Relaxed structures: IrRh6Zn

One point defect at a time was put into IrRh6Zn: Zn vacancy; Ir-on-Zn antisite. The perfect cell has 32 atoms. Its lattice was held, and the atoms relaxed.

A neutral Zn vacancy in IrRh6Zn (P4/mmm), 32-atom cell, relaxed in r2SCAN:
{"group": "I4/mmm", "cell": {"a": 7.603, "c": 15.227}, "sites": [["Ir", "4d", 0, 0.5, 0.25], ["Ir", "4e", 0, 0, 0.2508], ["Rh", "8f", 0.25, 0.25, 0.25], ["Rh", "8h", 0.2474, 0.2474, 0.5], ["Rh", "16n", 0, 0.2476, 0.375], ["Rh", "16n", 0, 0.2505, 0.1264], ["Zn", "2a", 0, 0, 0], ["Zn", "4c", 0, 0.5, 0]]}

A neutral Ir-on-Zn antisite in IrRh6Zn (P4/mmm), 32-atom cell, relaxed in r2SCAN:
{"group": "I4/mmm", "cell": {"a": 7.603, "c": 15.227}, "sites": [["Ir", "2b", 0, 0, 0.5], ["Ir", "4d", 0, 0.5, 0.25], ["Ir", "4e", 0, 0, 0.2495], ["Rh", "8f", 0.25, 0.25, 0.25], ["Rh", "8h", 0.2468, 0.2468, 0.5], ["Rh", "16n", 0, 0.2487, 0.1261], ["Rh", "16n", 0, 0.2509, 0.3741], ["Zn", "2a", 0, 0, 0], ["Zn", "4c", 0, 0.5, 0]]}
